Relaxed structures: Pd2Ni3

In Pd2Ni3, every Ni atom was replaced by Fe, Co or Pt. Each began in the structure of Pd2Ni3, and the atoms and the lattice relaxed within its symmetry.

Pd2Fe3 (I4/mmm), spin-polarized, relaxed in PBE (VASP):
{"group": "I4/mmm", "cell": {"a": 2.878, "c": 16.168}, "sites": [["Fe", "2a", 0, 0, 0], ["Fe", "4e", 0, 0, 0.4126], ["Pd", "4e", 0, 0, 0.1877]]}

Pd2Pt3 (I4/mmm), held on the lattice of Pd2Ni3, relaxed in PBE (VASP):
{"group": "I4/mmm", "cell": {"a": 2.675, "c": 17.83}, "sites": [["Pd", "4e", 0, 0, 0.2018], ["Pt", "2a", 0, 0, 0], ["Pt", "4e", 0, 0, 0.3976]]}
